Relaxed structures: BaGa2

Films of BaGa2 with (11-20) faces were cut to different thicknesses. Each has the bulk's composition, and bare surfaces. The in-plane lattice was held at the bulk's, and all atoms relaxed.

BaGa2 (P6/mmm), relaxed in r2SCAN+rVV10:
{"group": "P6/mmm", "cell": {"a": 4.39, "c": 5.1}, "sites": [["Ba", "1a", 0, 0, 0], ["Ga", "2d", "1/3", "2/3", 0.5]]}

The (11-20) surface of BaGa2 (P6/mmm), 4.4 Å film, relaxed in r2SCAN:
6
Lattice="5.1371 0 0 0 7.6404 0 0 0 15.1858" pbc="T T F"
Ba 0 3.82 6.376
Ga 2.569 1.214 6.639
Ga 2.569 6.427 6.639
Ga 2.569 2.607 8.547
Ga 2.569 5.034 8.547
Ba 0 0 8.81

The (11-20) surface of BaGa2 (P6/mmm), 4.4 Å film, relaxed in PBEsol:
6
Lattice="5.0288 0 0 0 7.5764 0 0 0 15.1858" pbc="T T F"
Ba 0 3.788 6.403
Ga 2.514 1.212 6.615
Ga 2.514 6.364 6.615
Ga 2.514 2.576 8.571
Ga 2.514 5 8.571
Ba 0 0 8.783

The (11-20) surface of BaGa2 (P6/mmm), 8.7 Å film, relaxed in r2SCAN:
12
Lattice="5.1371 0 0 0 7.6404 0 0 0 19.5574" pbc="T T F"
Ba 0 3.82 6.264
Ga 2.569 1.229 6.585
Ga 2.569 6.412 6.585
Ga 2.569 2.561 8.645
Ga 2.569 5.079 8.645
Ba 0 0 8.742
Ba 0 3.82 10.815
Ga 2.569 1.259 10.912
Ga 2.569 6.381 10.912
Ga 2.569 2.591 12.972
Ga 2.569 5.049 12.972
Ba 0 0 13.293

The (11-20) surface of BaGa2 (P6/mmm), 8.7 Å film, relaxed in PBEsol:
12
Lattice="5.0288 0 0 0 7.5764 0 0 0 19.5574" pbc="T T F"
Ba 0 3.788 6.31
Ga 2.514 1.232 6.584
Ga 2.514 6.345 6.584
Ga 2.514 2.538 8.658
Ga 2.514 5.039 8.658
Ba 0 0 8.756
Ba 0 3.788 10.802
Ga 2.514 1.251 10.899
Ga 2.514 6.326 10.899
Ga 2.514 2.557 12.973
Ga 2.514 5.02 12.973
Ba 0 0 13.248

The (11-20) surface of BaGa2 (P6/mmm), 13.1 Å film, relaxed in r2SCAN:
18
Lattice="5.1371 0 0 0 7.6404 0 0 0 23.9289" pbc="T T F"
Ba 0 3.82 6.269
Ga 2.569 1.217 6.586
Ga 2.569 6.423 6.586
Ga 2.569 2.556 8.644
Ga 2.569 5.084 8.644
Ba 0 0 8.658
Ba 0 3.82 10.786
Ga 2.569 1.261 10.877
Ga 2.569 6.379 10.877
Ba 0 0 13.143
Ga 2.569 2.559 13.052
Ga 2.569 5.081 13.052
Ga 2.569 1.264 15.285
Ba 0 3.82 15.271
Ga 2.569 6.377 15.285
Ga 2.569 2.603 17.343
Ga 2.569 5.037 17.343
Ba 0 0 17.66

The (11-20) surface of BaGa2 (P6/mmm), 13.1 Å film, relaxed in PBEsol:
18
Lattice="5.0288 0 0 0 7.5764 0 0 0 23.9289" pbc="T T F"
Ba 0 3.788 6.341
Ga 2.514 1.219 6.594
Ga 2.514 6.357 6.594
Ba 0 0 8.693
Ga 2.514 2.535 8.665
Ga 2.514 5.041 8.665
Ba 0 3.788 10.797
Ga 2.514 1.255 10.883
Ga 2.514 6.321 10.883
Ga 2.514 2.533 13.046
Ga 2.514 5.043 13.046
Ba 0 0 13.132
Ba 0 3.788 15.235
Ga 2.514 1.253 15.264
Ga 2.514 6.323 15.264
Ga 2.514 2.569 17.335
Ga 2.514 5.008 17.335
Ba 0 0 17.588

The (11-20) surface of BaGa2 (P6/mmm), 17.5 Å film, relaxed in r2SCAN:
24
Lattice="5.1371 0 0 0 7.6404 0 0 0 28.3005" pbc="T T F"
Ba 0 3.82 6.263
Ga 2.569 1.211 6.595
Ga 2.569 6.43 6.595
Ga 2.569 2.56 8.645
Ga 2.569 5.08 8.645
Ba 0 0 8.668
Ba 0 3.82 10.795
Ga 2.569 1.26 10.866
Ga 2.569 6.38 10.866
Ga 2.569 2.546 13.043
Ga 2.569 5.095 13.043
Ba 0 0 13.073
Ba 0 3.82 15.228
Ga 2.569 1.274 15.258
Ga 2.569 6.366 15.258
Ga 2.569 2.56 17.434
Ga 2.569 5.08 17.434
Ba 0 0 17.505
Ba 0 3.82 19.633
Ga 2.569 1.26 19.656
Ga 2.569 6.38 19.656
Ga 2.569 2.609 21.705
Ga 2.569 5.031 21.705
Ba 0 0 22.038

The (11-20) surface of BaGa2 (P6/mmm), 17.5 Å film, relaxed in PBEsol:
24
Lattice="5.0288 0 0 0 7.5764 0 0 0 28.3005" pbc="T T F"
Ba 0 3.788 6.347
Ga 2.514 1.215 6.61
Ga 2.514 6.362 6.61
Ba 0 0 8.717
Ga 2.514 2.54 8.68
Ga 2.514 5.037 8.68
Ba 0 3.788 10.828
Ga 2.514 1.254 10.881
Ga 2.514 6.322 10.881
Ga 2.514 2.523 13.049
Ga 2.514 5.053 13.049
Ba 0 0 13.077
Ba 0 3.788 15.224
Ga 2.514 1.265 15.252
Ga 2.514 6.311 15.252
Ga 2.514 2.534 17.419
Ga 2.514 5.043 17.419
Ba 0 0 17.472
Ga 2.514 1.248 19.62
Ba 0 3.788 19.583
Ga 2.514 6.328 19.62
Ga 2.514 2.573 21.69
Ga 2.514 5.003 21.69
Ba 0 0 21.954

The (11-20) surface of BaGa2 (P6/mmm), 17.5 Å film, relaxed in r2SCAN+rVV10:
24
Lattice="5.0998 0 0 0 7.6034 0 0 0 28.3005" pbc="T T F"
Ba 0 3.802 6.291
Ga 2.55 1.207 6.622
Ga 2.55 6.396 6.622
Ba 0 0 8.699
Ga 2.55 2.549 8.671
Ga 2.55 5.054 8.671
Ba 0 3.802 10.814
Ga 2.55 1.255 10.882
Ga 2.55 6.349 10.882
Ga 2.55 2.534 13.048
Ga 2.55 5.069 13.048
Ba 0 0 13.08
Ba 0 3.802 15.221
Ga 2.55 1.268 15.252
Ga 2.55 6.336 15.252
Ga 2.55 2.547 17.419
Ga 2.55 5.057 17.419
Ba 0 0 17.487
Ga 2.55 1.252 19.629
Ba 0 3.802 19.601
Ga 2.55 6.351 19.629
Ga 2.55 2.595 21.679
Ga 2.55 5.009 21.679
Ba 0 0 22.009
